Relaxed structures: InGaAlP3

In InGaAlP3, every Ga atom was replaced by Ti or As. Each began in the structure of InGaAlP3, and the atoms and the lattice relaxed within its symmetry.

InAsAlP3 (P3m1), relaxed in PBEsol (VASP):
{"group": "P3m1", "cell": {"a": 4.192, "c": 8.845}, "sites": [["Al", "1b", "1/3", "2/3", 0.6904], ["As", "1a", 0, 0, 0.0143], ["In", "1c", "2/3", "1/3", 0.3302], ["P", "1a", 0, 0, 0.7508], ["P", "1b", "1/3", "2/3", 0.4234], ["P", "1c", "2/3", "1/3", 0.0408]]}
